Relaxed structures: GeSeTe

Biaxial strain was applied to a sheet of GeSeTe in its plane. Positive strain is tensile. Only the atoms relaxed in the strained cells.

A sheet of GeSeTe, relaxed in r2SCAN (VASP):
3
Lattice="3.7076 0 0 -1.8538 3.2109 0 0 0 16.5749" pbc="T T F"
Te 0 2.141 6.694
Ge 1.854 1.07 8.511
Se 0 0 9.95

A sheet of GeSeTe, relaxed in PBEsol (GPAW):
3
Lattice="3.6464 0 0 -1.8232 3.1579 0 0 0 16.5749" pbc="T T F"
Te 0 2.105 6.665
Ge 1.823 1.053 8.523
Se 0 0 9.968

A sheet of GeSeTe, relaxed in PBEsol+SOC (VASP):
3
Lattice="3.6638 0 0 -1.8319 3.1729 0 0 0 16.5749" pbc="T T F"
Te 0 2.115 6.661
Ge 1.832 1.058 8.524
Se 0 0 9.971

A sheet of GeSeTe, relaxed in SOGGA (VASP):
3
Lattice="3.6264 0 0 -1.8132 3.1405 0 0 0 16.5749" pbc="T T F"
Te 0 2.094 6.666
Ge 1.813 1.047 8.524
Se 0 0 9.967

A sheet of GeSeTe, relaxed in MS2 (GPAW):
3
Lattice="3.652 0 0 -1.826 3.1627 0 0 0 16.5749" pbc="T T F"
Te 0 2.108 6.686
Ge 1.826 1.054 8.517
Se 0 0 9.953

A sheet of GeSeTe, relaxed in HSE06 (VASP):
3
Lattice="3.6977 0 0 -1.8489 3.2023 0 0 0 16.5749" pbc="T T F"
Te 0 2.135 6.736
Ge 1.849 1.067 8.491
Se 0 0 9.929

A sheet of GeSeTe, relaxed in HSE12s (VASP):
3
Lattice="3.6845 0 0 -1.8422 3.1908 0 0 0 16.5749" pbc="T T F"
Te 0 2.127 6.742
Ge 1.842 1.064 8.493
Se 0 0 9.921

A sheet of GeSeTe, relaxed in vdW-DF-cx (SIESTA):
3
Lattice="3.7296 0 0 -1.8648 3.23 0 0 0 16.5749" pbc="T T F"
Te 0 2.153 6.627
Ge 1.865 1.077 8.524
Se 0 0 10.005

A sheet of GeSeTe, -1% biaxial strain in its plane, relaxed in r2SCAN (VASP):
3
Lattice="3.6703 0 0 -1.8351 3.1786 0 0 0 16.5749" pbc="T T F"
Te 0 2.119 6.679
Ge 1.835 1.06 8.516
Se 0 0 9.96

A sheet of GeSeTe, -1% biaxial strain in its plane, relaxed in PBEsol (GPAW):
3
Lattice="3.6103 0 0 -1.8052 3.1266 0 0 0 16.5749" pbc="T T F"
Te 0 2.084 6.642
Ge 1.805 1.042 8.529
Se 0 0 9.984

A sheet of GeSeTe, -1% biaxial strain in its plane, relaxed in PBEsol+SOC (VASP):
3
Lattice="3.6261 0 0 -1.813 3.1403 0 0 0 16.5749" pbc="T T F"
Te 0 2.094 6.634
Ge 1.813 1.047 8.533
Se 0 0 9.989

A sheet of GeSeTe, -1% biaxial strain in its plane, relaxed in SOGGA (VASP):
3
Lattice="3.5897 0 0 -1.7949 3.1088 0 0 0 16.5749" pbc="T T F"
Te 0 2.073 6.632
Ge 1.795 1.036 8.535
Se 0 0 9.989

A sheet of GeSeTe, -1% biaxial strain in its plane, relaxed in MS2 (GPAW):
3
Lattice="3.6152 0 0 -1.8076 3.1308 0 0 0 16.5749" pbc="T T F"
Te 0 2.087 6.664
Ge 1.808 1.044 8.524
Se 0 0 9.968

A sheet of GeSeTe, -1% biaxial strain in its plane, relaxed in HSE06 (VASP):
3
Lattice="3.6472 0 0 -1.8236 3.1586 0 0 0 16.5749" pbc="T T F"
Te 0 2.106 6.703
Ge 1.824 1.053 8.506
Se 0 0 9.947

A sheet of GeSeTe, -1% biaxial strain in its plane, relaxed in HSE12s (VASP):
3
Lattice="3.6388 0 0 -1.8194 3.1513 0 0 0 16.5749" pbc="T T F"
Te 0 2.101 6.711
Ge 1.819 1.05 8.507
Se 0 0 9.937

A sheet of GeSeTe, -1% biaxial strain in its plane, relaxed in vdW-DF-cx (SIESTA):
3
Lattice="3.6924 0 0 -1.8462 3.1977 0 0 0 16.5749" pbc="T T F"
Te 0 2.132 6.607
Ge 1.846 1.066 8.529
Se 0 0 10.02

A sheet of GeSeTe, -0.5% biaxial strain in its plane, relaxed in r2SCAN (VASP):
3
Lattice="3.6888 0 0 -1.8444 3.1946 0 0 0 16.5749" pbc="T T F"
Te 0 2.13 6.687
Ge 1.844 1.065 8.514
Se 0 0 9.955

A sheet of GeSeTe, -0.5% biaxial strain in its plane, relaxed in PBEsol (GPAW):
3
Lattice="3.6286 0 0 -1.8143 3.1424 0 0 0 16.5749" pbc="T T F"
Te 0 2.095 6.656
Ge 1.814 1.047 8.526
Se 0 0 9.974

A sheet of GeSeTe, -0.5% biaxial strain in its plane, relaxed in PBEsol+SOC (VASP):
3
Lattice="3.6444 0 0 -1.8222 3.1561 0 0 0 16.5749" pbc="T T F"
Te 0 2.104 6.65
Ge 1.822 1.052 8.527
Se 0 0 9.979

A sheet of GeSeTe, -0.5% biaxial strain in its plane, relaxed in SOGGA (VASP):
3
Lattice="3.6078 0 0 -1.8039 3.1245 0 0 0 16.5749" pbc="T T F"
Te 0 2.083 6.654
Ge 1.804 1.041 8.527
Se 0 0 9.975

A sheet of GeSeTe, -0.5% biaxial strain in its plane, relaxed in MS2 (GPAW):
3
Lattice="3.6334 0 0 -1.8167 3.1466 0 0 0 16.5749" pbc="T T F"
Te 0 2.098 6.676
Ge 1.817 1.049 8.52
Se 0 0 9.96

A sheet of GeSeTe, -0.5% biaxial strain in its plane, relaxed in HSE06 (VASP):
3
Lattice="3.6656 0 0 -1.8328 3.1745 0 0 0 16.5749" pbc="T T F"
Te 0 2.116 6.708
Ge 1.833 1.058 8.505
Se 0 0 9.942

A sheet of GeSeTe, -0.5% biaxial strain in its plane, relaxed in HSE12s (VASP):
3
Lattice="3.6572 0 0 -1.8286 3.1672 0 0 0 16.5749" pbc="T T F"
Te 0 2.111 6.716
Ge 1.829 1.056 8.507
Se 0 0 9.933

A sheet of GeSeTe, -0.5% biaxial strain in its plane, relaxed in vdW-DF-cx (SIESTA):
3
Lattice="3.7111 0 0 -1.8555 3.2139 0 0 0 16.5749" pbc="T T F"
Te 0 2.143 6.618
Ge 1.856 1.071 8.525
Se 0 0 10.012

A sheet of GeSeTe, +0.5% biaxial strain in its plane, relaxed in r2SCAN (VASP):
3
Lattice="3.7259 0 0 -1.863 3.2267 0 0 0 16.5749" pbc="T T F"
Te 0 2.151 6.702
Ge 1.863 1.076 8.508
Se 0 0 9.946

A sheet of GeSeTe, +0.5% biaxial strain in its plane, relaxed in PBEsol (GPAW):
3
Lattice="3.665 0 0 -1.8325 3.174 0 0 0 16.5749" pbc="T T F"
Te 0 2.116 6.673
Ge 1.833 1.058 8.52
Se 0 0 9.962

A sheet of GeSeTe, +0.5% biaxial strain in its plane, relaxed in PBEsol+SOC (VASP):
3
Lattice="3.681 0 0 -1.8405 3.1879 0 0 0 16.5749" pbc="T T F"
Te 0 2.125 6.668
Ge 1.841 1.063 8.522
Se 0 0 9.965

A sheet of GeSeTe, +0.5% biaxial strain in its plane, relaxed in SOGGA (VASP):
3
Lattice="3.6441 0 0 -1.8221 3.1559 0 0 0 16.5749" pbc="T T F"
Te 0 2.104 6.673
Ge 1.822 1.052 8.522
Se 0 0 9.961

A sheet of GeSeTe, +0.5% biaxial strain in its plane, relaxed in MS2 (GPAW):
3
Lattice="3.6699 0 0 -1.835 3.1783 0 0 0 16.5749" pbc="T T F"
Te 0 2.119 6.695
Ge 1.835 1.059 8.515
Se 0 0 9.947

A sheet of GeSeTe, +0.5% biaxial strain in its plane, relaxed in HSE06 (VASP):
3
Lattice="3.7025 0 0 -1.8512 3.2064 0 0 0 16.5749" pbc="T T F"
Te 0 2.138 6.738
Ge 1.851 1.069 8.491
Se 0 0 9.927

A sheet of GeSeTe, +0.5% biaxial strain in its plane, relaxed in HSE12s (VASP):
3
Lattice="3.6939 0 0 -1.847 3.199 0 0 0 16.5749" pbc="T T F"
Te 0 2.133 6.744
Ge 1.847 1.066 8.493
Se 0 0 9.919

A sheet of GeSeTe, +0.5% biaxial strain in its plane, relaxed in vdW-DF-cx (SIESTA):
3
Lattice="3.7484 0 0 -1.8742 3.2462 0 0 0 16.5749" pbc="T T F"
Te 0 2.164 6.634
Ge 1.874 1.082 8.522
Se 0 0 10

A sheet of GeSeTe, +1% biaxial strain in its plane, relaxed in r2SCAN (VASP):
3
Lattice="3.7444 0 0 -1.8722 3.2428 0 0 0 16.5749" pbc="T T F"
Te 0 2.162 6.71
Ge 1.872 1.081 8.505
Se 0 0 9.941

A sheet of GeSeTe, +1% biaxial strain in its plane, relaxed in PBEsol (GPAW):
3
Lattice="3.6833 0 0 -1.8416 3.1898 0 0 0 16.5749" pbc="T T F"
Te 0 2.127 6.68
Ge 1.842 1.063 8.519
Se 0 0 9.957

A sheet of GeSeTe, +1% biaxial strain in its plane, relaxed in PBEsol+SOC (VASP):
3
Lattice="3.6993 0 0 -1.8497 3.2037 0 0 0 16.5749" pbc="T T F"
Te 0 2.136 6.675
Ge 1.85 1.068 8.521
Se 0 0 9.96

A sheet of GeSeTe, +1% biaxial strain in its plane, relaxed in SOGGA (VASP):
3
Lattice="3.6622 0 0 -1.8311 3.1716 0 0 0 16.5749" pbc="T T F"
Te 0 2.114 6.68
Ge 1.831 1.057 8.52
Se 0 0 9.955

A sheet of GeSeTe, +1% biaxial strain in its plane, relaxed in MS2 (GPAW):
3
Lattice="3.6882 0 0 -1.8441 3.1941 0 0 0 16.5749" pbc="T T F"
Te 0 2.129 6.703
Ge 1.844 1.065 8.512
Se 0 0 9.941

A sheet of GeSeTe, +1% biaxial strain in its plane, relaxed in HSE06 (VASP):
3
Lattice="3.7209 0 0 -1.8604 3.2224 0 0 0 16.5749" pbc="T T F"
Te 0 2.148 6.743
Ge 1.86 1.074 8.49
Se 0 0 9.923

A sheet of GeSeTe, +1% biaxial strain in its plane, relaxed in HSE12s (VASP):
3
Lattice="3.7123 0 0 -1.8561 3.2149 0 0 0 16.5749" pbc="T T F"
Te 0 2.143 6.75
Ge 1.856 1.072 8.491
Se 0 0 9.914

A sheet of GeSeTe, +1% biaxial strain in its plane, relaxed in vdW-DF-cx (SIESTA):
3
Lattice="3.767 0 0 -1.8835 3.2623 0 0 0 16.5749" pbc="T T F"
Te 0 2.175 6.641
Ge 1.884 1.087 8.52
Se 0 0 9.995
